BiSb3P4O4 (P1)

BiSb3P4O4 was derived from SbPS (P1) by replacing 25% of the Sb by Bi in an ordered pattern, then replacing S by O.

Method
The geometry is from r2SCAN+D3(BJ) (our DFT code, 500 eV cutoff). Single-point runs followed with the hybrid HSE06+D3(BJ) (VASP). Values from rVV10 (our DFT code) follow a separate relaxation.

Computing times, on virtual CPUs of a shared AMD EPYC server
Method | k-points | One run
r2SCAN+D3(BJ) (our DFT code) | 4×4×4 | 2.1 min on 1 CPU
rVV10 (our DFT code) | 4×4×4 | 66 s on 1 CPU
r2SCAN+D4 (VASP) | 4×4×4 | not given
TASK (VASP) | 4×4×4 | not given
M06-SX (VASP) | 3×2×2 | not given
HSE06+D3(BJ) (VASP) | 3×2×2 | not given
One run is the wall time to compute the 12-atom cell from scratch, at fixed geometry with those k-points, plus any analysis of its bands, orbitals and charges, which differs between methods.

An atom moved by 0.8 Å as the cell relaxed, so its bonds may not be those that it was built with. The cell's proportions changed by 54% as it relaxed. Spin-orbit coupling is left out of the properties listed below, though the crystal holds Bi and Sb. The formation energy's elemental references include orthorhombic P.

Structure
data_BiSb3P4O4
_symmetry_space_group_name_H-M 'P1'
_symmetry_Int_Tables_number 1
_cell_length_a 5.397
_cell_length_b 6.426
_cell_length_c 7.588
_cell_angle_alpha 88.28
_cell_angle_beta 89.56
_cell_angle_gamma 69.36
loop_
_atom_site_label
_atom_site_fract_x
_atom_site_fract_y
_atom_site_fract_z
P1 0.2924 0.1901 0.7934
P2 0.7874 0.6864 0.2966
P3 0.3981 0.3968 0.9937
P4 0.8972 0.8965 0.4945
O1 0.2797 0.6323 0.9153
O2 0.7841 0.1323 0.4159
O3 0.2024 0.8158 0.5148
O4 0.6978 0.3252 0.0227
Bi1 0.0387 0.993 0.0192
Sb1 0.5281 0.5029 0.5108
Sb2 0.2055 0.342 0.297
Sb3 0.7013 0.8405 0.7944

Properties
Band gap (eV): r2SCAN+D3(BJ) gives 1.08, HSE06+D3(BJ) gives 1.40, rVV10 gives 0.82
Formation energy (eV/atom): r2SCAN+D3(BJ) gives −0.829, rVV10 gives −0.818
Volume per atom (Å³): r2SCAN+D3(BJ) gives 20.51, rVV10 gives 21.49
Bulk modulus (GPa): rVV10 gives 33

Stability
At 0 K, r2SCAN+D3(BJ) finds no imaginary vibration at the zone centre.